MgHg3Sn2Se8 (C2)

MgHg3Sn2Se8 was modelled from Hg2GeSe4 (I-4) by replacing 25% of the Hg by Mg in an ordered pattern, then replacing Ge by Sn.

VASP relaxed the cell in PBE, with PBE PAW potentials (Mg, Se, Sn_d, Hg), a 500 eV cutoff, Gaussian smearing of 0.02 eV. That geometry also served for the hybrid HSE06@PBE (GPAW). A copy was also relaxed with the machine-learned potential PET-OMAD-S+D3(BJ).

Computing times, on virtual CPUs of a shared server
Method | k-points | One run
PBE (VASP) | 4×4×3 | not given
GLLB-SC (GPAW) | 4×4×3 | 2.2 min on 6 CPUs
HSE06@PBE (GPAW) | 2×2×2 | 3 min on 4 CPUs
PET-OMAD-S+D3(BJ) | n/a | under 1 s on 1 CPU
One run is the wall time to compute the 14-atom cell from scratch, at fixed geometry with those k-points, plus any analysis of its bands, orbitals and charges, which differs between methods.

Spin-orbit coupling is left out of the properties listed below, though the crystal holds Hg.

data_MgHg3Sn2Se8
_symmetry_space_group_name_H-M 'C2'
_symmetry_Int_Tables_number 5
_cell_length_a 8.395
_cell_length_b 11.843
_cell_length_c 8.4
_cell_angle_alpha 90
_cell_angle_beta 90
_cell_angle_gamma 90
loop_
_atom_site_label
_atom_site_fract_x
_atom_site_fract_y
_atom_site_fract_z
Sn1 0.2529 0.2499 0.2485
Se1 0.4907 0.3875 0.219
Se2 0.0118 0.3852 0.2679
Se3 0.2803 0.1165 0.4912
Se4 0.2312 0.1109 0.012
Mg1 0 0.4986 0
Hg1 0 0.0011 0.5
Hg2 0.2502 0.7501 0.2469

Band gap (eV): PBE gives 0.41, HSE06@PBE gives 1.10
Formation energy (eV/atom): PBE gives −0.402, PET-OMAD-S+D3(BJ) gives −0.363
Volume per atom (Å³): PBE gives 29.83, PET-OMAD-S+D3(BJ) gives 25.99
Bulk modulus (GPa): PET-OMAD-S+D3(BJ) gives 38
Harmonic-mean electron mass (m_e): PBE gives 0.070

In PBE the gap is direct; the valence edge is mainly Se p; the conduction edge is mainly Se p and Hg s.

At 0 K, PET-OMAD-S+D3(BJ) finds no imaginary vibration in a supercell of 56 atoms.